Crystal record: ZrTiV2Mo4N8 (C2/m)

This crystal was built from ZrVMo2N4 (P2/m; itself made from MoN by substitution) by rearranging the Zr and Mo atoms into a pattern of space group P2/m, then replacing 50% of the Zr by Ti in an ordered pattern.

Method
Structure relaxed by r2SCAN in our DFT code. Relaxed separately: the hybrid HSE06 (our DFT code) and PBEsol (our DFT code).

Computing times, on virtual CPUs of a shared AMD EPYC server
Method | k-points | One run
r2SCAN (our DFT code) | 7×7×7 | 2.2 min on 1 CPU
r2SCAN (GPAW) | 7×7×7 | not given
PBEsol (our DFT code) | 7×7×7 | 98 s on 1 CPU
r2SCAN+SOC (our DFT code) | 7×7×7 | 2.1 min on 4 CPUs
HSE06 (our DFT code) | 7×7×7 | 1.9 min on 12 CPUs
PBEsol+DMFT (w2dynamics) | 8×8×8 | not given
One run is the wall time to compute the 16-atom cell from scratch, at fixed geometry with those k-points, plus any analysis of its bands, orbitals and charges, which differs between methods. DMFT's k-points and times are for primitive cells, which can have fewer atoms, and one run covers its bands and all the iterations of its loop.

HSE06 tends to make a metal's bands too wide and its moments too large, so a GGA is often nearer to measurement. The density of states is a broadened average over interpolated bands, and can be 20% or more from the value at the Fermi level itself.

Structure
The crystal is monoclinic (C2/m). Its primitive cell in fractional coordinates:
a, b, c = 5.704, 5.704, 6.276 Å; α, β, γ = 103.17°, 103.39°, 119.63°
N 0.7084 0.5466 0.755
N 0.2122 0.0559 0.7681
N 0.2914 0.9644 0.2427
N 0.7783 0.4513 0.2427
N 0.7217 0.0487 0.7573
N 0.2086 0.5356 0.7573
N 0.7916 0.9534 0.245
N 0.2878 0.4441 0.2319
V 0.5034 0.5034 0
V 0.9966 0.9966 0
Mo 0.25 0.25 0.5
Mo 0.75 0.75 0.5
Mo 0.9949 0.5008 0.9957
Mo 0.5051 0.9992 0.0043
Ti 0.75 0.25 0.5
Zr 0.25 0.75 0.5

Stability
At 0 K, PBEsol finds no imaginary vibration at the zone centre, though the machine-learned potential PET-OMat-S finds it unstable, with imaginary vibration at the zone centre (down to 118i cm⁻¹). Its r2SCAN energy of mixing from ZrVMo2N4 and TiVMo2N4 in the P2/m structure is +6 meV/atom.

Properties
Property | r2SCAN | HSE06 | PBEsol
Formation energy (eV/atom) | −0.936 | −0.823 | −1.002
Volume per atom (Å³) | 9.87 | 9.66 | 9.67
Bulk modulus (GPa) | n/a | n/a | 340
Density of states within 0.4 eV of E_F (states/eV per atom) | 0.43 | 0.33 | 0.42

It has no band gap in r2SCAN, and the states at the Fermi level are mainly Mo d and V d. It has none in HSE06 either. Dynamical mean-field theory (PBEsol+DMFT in w2dynamics; U = 3.7 eV and J = 0.53 eV on Mo d; U = 4.6 eV and J = 0.57 eV on Ti d; U = 5.8 eV and J = 0.64 eV on V d; a static U of 6 eV on N p) describes the paramagnet at 600 K. Such results depend on U and J, and some true Mott insulators stay metals. The paramagnet is a Fermi liquid. It has a mass enhancement of 1.2 and no large unscreened d moment.